Relaxed structures: NiO2

In NiO2, one Ni atom in 9 was replaced by Ge or Ir. All runs used one cell of 27 atoms, in which the atoms and the lattice relaxed.

Ge substituting for Ni in NiO2 (P-3m1), 1 in 9, relaxed in r2SCAN+D3(BJ) (VASP):
{"group": "R-3m", "cell": {"a": 8.369, "c": 13.146}, "sites": [["Ge", "3a", 0, 0, 0], ["Ni", "6c", 0, 0, 0.3336], ["Ni", "18f", 0, 0.3345, 0], ["O", "18h", 0.107, 0.5535, 0.7394], ["O", "18h", 0.1108, 0.2217, 0.738], ["O", "18h", 0.111, 0.2221, 0.4049]]}

Ge substituting for Ni in NiO2 (P-3m1), 1 in 9, relaxed in rev-vdW-DF2 (VASP):
{"group": "R-3m", "cell": {"a": 8.462, "c": 13.06}, "sites": [["Ge", "3a", 0, 0, 0], ["Ni", "6c", 0, 0, 0.3335], ["Ni", "18f", 0, 0.3344, 0], ["O", "18h", 0.1065, 0.5533, 0.7403], ["O", "18h", 0.1109, 0.2217, 0.7386], ["O", "18h", 0.111, 0.222, 0.4054]]}

Ir substituting for Ni in NiO2 (P-3m1), 1 in 9, spin-polarized, relaxed in r2SCAN+D3(BJ) (VASP):
{"group": "R-3m", "cell": {"a": 8.473, "c": 12.957}, "sites": [["Ir", "3a", 0, 0, 0], ["Ni", "6c", 0, 0, 0.3329], ["Ni", "18f", 0, 0.338, 0], ["O", "18h", 0.097, 0.5485, 0.7397], ["O", "18h", 0.11, 0.22, 0.7394], ["O", "18h", 0.1102, 0.2203, 0.4052]]}

Ir substituting for Ni in NiO2 (P-3m1), 1 in 9, spin-polarized, relaxed in rev-vdW-DF2 (VASP):
{"group": "R-3m", "cell": {"a": 8.565, "c": 12.818}, "sites": [["Ir", "3a", 0, 0, 0], ["Ni", "6c", 0, 0, 0.3331], ["Ni", "18f", 0, 0.3381, 0], ["O", "18h", 0.0987, 0.5494, 0.7404], ["O", "18h", 0.1099, 0.2198, 0.74], ["O", "18h", 0.1102, 0.2204, 0.4063]]}
